Cubic Fe5CdO8 from first principles

This crystal was modelled from Fe5ZnO8 (F-43m) by replacing Zn by Cd.

Method
We optimised the atoms and lattice with plane-wave PBE in VASP, keeping the symmetry. We then ran rSCAN (GPAW) and WC (Quantum ESPRESSO) on the result. For comparison we relaxed it with the machine-learned potential SevenNet-l3i5.

Computing times, on virtual CPUs of a shared server
Method | k-points | One run
PBE (VASP) | 7×7×7 | not given
WC (Quantum ESPRESSO) | 7×7×7 | 2.4 min on 8 CPUs
rSCAN (GPAW) | 7×7×7 | not given
SevenNet-l3i5 | n/a | under 1 s on 1 CPU
One run is the wall time to compute the 14-atom cell from scratch, at fixed geometry with those k-points, plus any analysis of its bands, orbitals and charges, which differs between methods.

The density of states is a broadened average over interpolated bands, and can be 20% or more from the value at the Fermi level itself. PBE often misses the gap of magnetic compounds like this one. Bulk Fe5CdO8 was computed with one antiparallel order, which can lower its symmetry. At its relaxed geometry under PBE, the parallel order ends about 240 meV per magnetic atom higher, and no other order was tried.

Structure
The crystal is cubic (F-43m). Its primitive cell in extended XYZ format, in Å:
14
Lattice="-3.0499 4.3132 3.0499 0 0 6.0998 3.0499 4.3132 3.0499" pbc="T T T"
O 0 1.036 4.634
O 1.584 3.277 3.05
O 0 1.036 1.466
O -1.584 3.277 3.05
O 1.728 3.091 6.1
O 0 5.535 7.828
O -1.728 3.091 6.1
O 0 5.535 4.372
Fe 0 2.157 3.05
Fe 1.52 5.395 9.15
Fe -1.52 5.395 9.15
Fe 0 7.545 10.67
Fe 0 7.545 7.629
Cd 0 4.313 6.1

Properties
Property | Method and value
Formation energy (eV/atom) | PBE gives −1.164
Spin moment per atom (μB) | PBE gives 1.00, rSCAN gives 1.00, WC gives 1.00
Volume per atom (Å³) | PBE gives 11.46, SevenNet-l3i5 gives 11.93
Bulk modulus (GPa) | SevenNet-l3i5 gives 147
Density of states within 0.4 eV of E_F (states/eV per atom) | PBE gives 0.54, rSCAN gives 0.32, WC gives 0.47

It has no band gap in PBE, and the states at the Fermi level are mainly Fe d.

Stability
At 0 K, SevenNet-l3i5 finds no imaginary vibration at the zone centre.